MgHg3SeSTe2 (Cm)

This crystal was built from MgCd3S2Te2 (Cm; itself made from CdTe by substitution) by replacing 50% of the S by Se in an ordered pattern, then replacing Cd by Hg.

HSE06: hybrid DFT (VASP), gave the structure
r2SCAN: meta-GGA DFT (VASP), relaxed for itself
MACE-MPA-0: machine-learned potential, relaxed for itself

Computing times, on virtual CPUs of a shared AMD EPYC server
Method | k-points | One run
HSE06 (VASP) | 3×3×2 | 4.3 min on 12 CPUs
r2SCAN (VASP) | 7×7×4 | 4.7 min on 16 CPUs
MS-B86bl (VASP) | 7×7×4 | 2.7 min on 6 CPUs
B3PW91 (VASP) | 4×4×2 | 4.5 min on 16 CPUs
MACE-MPA-0 | n/a | under 1 s on 1 CPU
One run is the wall time to compute the 8-atom cell from scratch, at fixed geometry with those k-points, plus any analysis of its bands, orbitals and charges, which differs between methods. Semilocal runs correct the energies, forces and stresses of HSE06 (VASP) for a coarse k-mesh, and a single run's time leaves them out.

Spin-orbit coupling is left out of the properties listed below, though the crystal holds Hg and Te. The formation energy's elemental references include the S8 molecule. The HSE06 k-mesh is coarse, which can put its gap about 0.1 eV off.

Monoclinic, Cm (No. 8), with a = 14.657 Å, b = 4.436 Å, c = 7.639 Å, β = 100.7°
Mg 2a (0.5006, 0, 0.470)
Se 2a (0.6797, 0, 0.551)
S 2a (0.9464, 0, 0.331)
Hg 2a (0.9925, 0, 0.018), 2a (0.7673, 0, 0.269), 2a (0.2386, 0, 0.737)
Te 2a (0.4348, 0, 0.800), 2a (0.1899, 0, 0.074)

Band gap (eV): HSE06 gives 0.55, r2SCAN gives 0.11
Formation energy (eV/atom): HSE06 gives −0.521, r2SCAN gives −0.486, MACE-MPA-0 gives −0.420
Volume per atom (Å³): HSE06 gives 30.50, r2SCAN gives 30.57, MACE-MPA-0 gives 32.06
Bulk modulus (GPa): MACE-MPA-0 gives 36

In HSE06 the valence edge is mainly Te p; the conduction edge is mainly Hg s and Te s. G0W0@r2SCAN in the program VASP has no result, as it needs a gap in the underlying bands, and they have none. evGW@r2SCAN in the program VASP has no result, as it needs a gap in the underlying bands, and they have none.

At 0 K, MACE-MPA-0 finds no imaginary vibration in a supercell of 64 atoms.